Relaxed structures: BeTe

In BeTe, every Be atom was replaced by Mg or Zn. Each began in the structure of BeTe, and the atoms and the lattice relaxed within its symmetry.

BeTe (P-3m1), relaxed in r2SCAN+D3(BJ) (VASP):
{"group": "P-3m1", "cell": {"a": 3.943, "c": 6.967}, "sites": [["Be", "2d", "1/3", "2/3", 0.1154], ["Te", "2d", "1/3", "2/3", 0.7546]]}

BeTe (P-3m1), relaxed in LDA (GPAW):
{"group": "P-3m1", "cell": {"a": 3.882, "c": 6.783}, "sites": [["Be", "2d", "1/3", "2/3", 0.1152], ["Te", "2d", "1/3", "2/3", 0.7491]]}

BeTe (P-3m1), relaxed in r2SCAN+rVV10 (VASP):
{"group": "P-3m1", "cell": {"a": 3.956, "c": 6.999}, "sites": [["Be", "2d", "1/3", "2/3", 0.1156], ["Te", "2d", "1/3", "2/3", 0.7552]]}

MgTe (P-3m1), relaxed in r2SCAN+D3(BJ) (VASP):
{"group": "P-3m1", "cell": {"a": 4.641, "c": 7.023}, "sites": [["Mg", "2d", "1/3", "2/3", 0.1538], ["Te", "2d", "1/3", "2/3", 0.7426]]}

MgTe (P-3m1), relaxed in LDA (GPAW):
{"group": "P-3m1", "cell": {"a": 4.611, "c": 6.752}, "sites": [["Mg", "2d", "1/3", "2/3", 0.1593], ["Te", "2d", "1/3", "2/3", 0.7344]]}

ZnTe (P-3m1), relaxed in LDA (GPAW):
{"group": "P-3m1", "cell": {"a": 4.181, "c": 6.939}, "sites": [["Te", "2d", "1/3", "2/3", 0.7324], ["Zn", "2d", "1/3", "2/3", 0.126]]}

ZnTe (P-3m1), relaxed in r2SCAN+rVV10 (VASP):
{"group": "P-3m1", "cell": {"a": 4.27, "c": 7.191}, "sites": [["Te", "2d", "1/3", "2/3", 0.7393], ["Zn", "2d", "1/3", "2/3", 0.1258]]}
